Relaxed structures: Bi2Te2Se

Biaxial strain was applied to Bi2Te2Se in the (0001) plane. Positive strain is tensile. Indices refer to the conventional cell of the ordered crystal (R-3m). The atoms and the rest of the lattice relaxed, so that the only stress is the imposed one.

Bi2Te2Se (R-3m), -1% biaxial strain in the (0001) plane, relaxed in PBE+D3(BJ) (VASP):
{"group": "R-3m", "cell": {"a": 4.255, "c": 30.079}, "sites": [["Bi", "6c", 0, 0, 0.3949], ["Se", "3a", 0, 0, 0], ["Te", "6c", 0, 0, 0.2121]]}

Bi2Te2Se (R-3m), -2% biaxial strain in the (0001) plane, relaxed in PBE+D3(BJ) (VASP):
{"group": "R-3m", "cell": {"a": 4.212, "c": 30.399}, "sites": [["Bi", "6c", 0, 0, 0.3949], ["Se", "3a", 0, 0, 0], ["Te", "6c", 0, 0, 0.2121]]}

Bi2Te2Se (R-3m), -3% biaxial strain in the (0001) plane, relaxed in PBE+D3(BJ) (VASP):
{"group": "R-3m", "cell": {"a": 4.169, "c": 30.742}, "sites": [["Bi", "6c", 0, 0, 0.3948], ["Se", "3a", 0, 0, 0], ["Te", "6c", 0, 0, 0.2121]]}

Bi2Te2Se (R-3m), -3% biaxial strain in the (0001) plane, other dimensions held, relaxed in PBE+D3(BJ) (VASP):
{"group": "R-3m", "cell": {"a": 4.169, "c": 29.744}, "sites": [["Bi", "6c", 0, 0, 0.3956], ["Se", "3a", 0, 0, 0], ["Te", "6c", 0, 0, 0.2099]]}
